Relaxed structures: SnS2

Shear strain was applied to SnS2 between [0001] and [11-20]. The strain is the decrease of the right angle between them, in hundredths of a radian. Only the atoms relaxed in the strained cells.

SnS2 (P-3m1), relaxed in SCAN+rVV10 (VASP):
{"group": "P-3m1", "cell": {"a": 3.661, "c": 5.96}, "sites": [["S", "2d", "1/3", "2/3", 0.245], ["Sn", "1a", 0, 0, 0]]}

SnS2 (P-3m1), +1.2% shear strain between [0001] and [11-20], relaxed in r2SCAN+D3(BJ) (VASP):
{"group": "P-1", "cell": {"a": 3.658, "b": 3.658, "c": 5.945, "alpha": 90.34, "beta": 90.34, "gamma": 120.0}, "sites": [["S", "2i", 0.3374, 0.6707, 0.246], ["Sn", "1a", 0, 0, 0]]}

SnS2 (P-3m1), +1.2% shear strain between [0001] and [11-20], relaxed in rev-vdW-DF2 (Quantum ESPRESSO):
{"group": "P-1", "cell": {"a": 3.691, "b": 3.691, "c": 5.87, "alpha": 90.34, "beta": 90.34, "gamma": 120.0}, "sites": [["S", "2i", 0.3372, 0.6705, 0.2528], ["Sn", "1a", 0, 0, 0]]}

SnS2 (P-3m1), +1.2% shear strain between [0001] and [11-20], relaxed in SCAN+rVV10 (VASP):
{"group": "P-1", "cell": {"a": 3.661, "b": 3.661, "c": 5.963, "alpha": 90.34, "beta": 90.34, "gamma": 120.0}, "sites": [["S", "2i", 0.337, 0.6701, 0.2449], ["Sn", "1a", 0, 0, 0]]}

SnS2 (P-3m1), +1.2% shear strain between [0001] and [11-20], relaxed in PBEsol+D3 (SIESTA):
{"group": "P-1", "cell": {"a": 3.676, "b": 3.676, "c": 5.569, "alpha": 90.34, "beta": 90.34, "gamma": 120.0}, "sites": [["S", "2i", 0.3367, 0.6701, 0.2669], ["Sn", "1a", 0, 0, 0]]}

SnS2 (P-3m1), +2.4% shear strain between [0001] and [11-20], relaxed in r2SCAN+D3(BJ) (VASP):
{"group": "P-1", "cell": {"a": 3.658, "b": 3.658, "c": 5.945, "alpha": 90.69, "beta": 90.69, "gamma": 120.0}, "sites": [["S", "2i", 0.3416, 0.6748, 0.246], ["Sn", "1a", 0, 0, 0]]}

SnS2 (P-3m1), +2.4% shear strain between [0001] and [11-20], relaxed in rev-vdW-DF2 (Quantum ESPRESSO):
{"group": "P-1", "cell": {"a": 3.691, "b": 3.691, "c": 5.87, "alpha": 90.69, "beta": 90.69, "gamma": 120.0}, "sites": [["S", "2i", 0.3411, 0.6743, 0.2528], ["Sn", "1a", 0, 0, 0]]}

SnS2 (P-3m1), +2.4% shear strain between [0001] and [11-20], relaxed in SCAN+rVV10 (VASP):
{"group": "P-1", "cell": {"a": 3.661, "b": 3.661, "c": 5.964, "alpha": 90.69, "beta": 90.69, "gamma": 120.0}, "sites": [["S", "2i", 0.3418, 0.6739, 0.245], ["Sn", "1a", 0, 0, 0]]}

SnS2 (P-3m1), +2.4% shear strain between [0001] and [11-20], relaxed in PBEsol+D3 (SIESTA):
{"group": "P-1", "cell": {"a": 3.676, "b": 3.676, "c": 5.569, "alpha": 90.69, "beta": 90.69, "gamma": 120.0}, "sites": [["S", "2i", 0.3402, 0.6736, 0.2669], ["Sn", "1a", 0, 0, 0]]}

SnS2 (P-3m1), +3.6% shear strain between [0001] and [11-20], relaxed in r2SCAN+D3(BJ) (VASP):
{"group": "P-1", "cell": {"a": 3.658, "b": 3.658, "c": 5.946, "alpha": 91.03, "beta": 91.03, "gamma": 119.99}, "sites": [["S", "2i", 0.3458, 0.6788, 0.246], ["Sn", "1a", 0, 0, 0]]}

SnS2 (P-3m1), +3.6% shear strain between [0001] and [11-20], relaxed in rev-vdW-DF2 (Quantum ESPRESSO):
{"group": "P-1", "cell": {"a": 3.691, "b": 3.691, "c": 5.871, "alpha": 91.03, "beta": 91.03, "gamma": 119.99}, "sites": [["S", "2i", 0.3451, 0.6781, 0.2529], ["Sn", "1a", 0, 0, 0]]}

SnS2 (P-3m1), +3.6% shear strain between [0001] and [11-20], relaxed in SCAN+rVV10 (VASP):
{"group": "P-1", "cell": {"a": 3.661, "b": 3.661, "c": 5.964, "alpha": 91.03, "beta": 91.03, "gamma": 119.99}, "sites": [["S", "2i", 0.3466, 0.678, 0.2451], ["Sn", "1a", 0, 0, 0]]}

SnS2 (P-3m1), +3.6% shear strain between [0001] and [11-20], relaxed in r2SCAN+rVV10 (VASP):
{"group": "P-1", "cell": {"a": 3.661, "b": 3.661, "c": 5.956, "alpha": 91.03, "beta": 91.03, "gamma": 119.99}, "sites": [["S", "2i", 0.3457, 0.6788, 0.2461], ["Sn", "1a", 0, 0, 0]]}

SnS2 (P-3m1), +3.6% shear strain between [0001] and [11-20], relaxed in PBEsol+D3 (SIESTA):
{"group": "P-1", "cell": {"a": 3.676, "b": 3.676, "c": 5.57, "alpha": 91.03, "beta": 91.03, "gamma": 119.99}, "sites": [["S", "2i", 0.3438, 0.6769, 0.267], ["Sn", "1a", 0, 0, 0]]}
